Relaxed structures: HfGe2TiO8

The amount of Cl in HfGe2TiO8 was varied, by putting it in place of one O atom (site 4 of 8) in cells of 24 and 12 atoms. In each cell the atoms and the lattice relaxed.

HfGe2TiO8 (Pmm2), relaxed in PBE+D3(BJ) (VASP):
{"group": "Pmm2", "cell": {"a": 3.069, "b": 3.681, "c": 11.884}, "sites": [["Ge", "1a", 0, 0, 0.5242], ["Ge", "1d", 0.5, 0.5, 0.234], ["Hf", "1a", 0, 0, 0.0276], ["O", "1b", 0, 0.5, 0.0957], ["O", "1b", 0, 0.5, 0.3147], ["O", "1b", 0, 0.5, 0.5789], ["O", "1b", 0, 0.5, 0.8002], ["O", "1c", 0.5, 0, 0.1758], ["O", "1c", 0.5, 0, 0.4421], ["O", "1c", 0.5, 0, 0.6609], ["O", "1c", 0.5, 0, 0.9295], ["Ti", "1d", 0.5, 0.5, 0.7166]]}

Cl substituting for O (site 4 of 8) in HfGe2TiO8 (Pmm2), 6.25% Cl, relaxed in PBE+D3(BJ) (VASP):
24
Lattice="-3.1524 3.836 0 -3.1524 -3.836 0 3.1524 0 11.1642" pbc="T T T"
Cl -3.152 -1.918 0.656
O -3.152 1.918 1.129
O -4.729 0 1.834
O -1.576 0 1.834
Ge -1.529 -1.918 2.721
Ge -1.624 1.918 2.721
O -3.152 -1.918 3.546
O -3.152 1.918 3.681
O -4.729 0 4.939
O -1.576 0 4.939
Ge -3.152 0.021 5.931
Ge 0 -0.021 5.931
O 0 -1.918 6.551
O 0 1.918 6.638
O -1.576 0 7.486
O 1.576 0 7.486
Ti -1.582 -1.918 8.132
Ti -1.57 1.918 8.132
O 0 -1.918 9.037
O 0 1.918 9.381
O -1.576 0 10.085
O 1.576 0 10.085
Hf 0 0.341 11.131
Hf 0 3.495 11.131
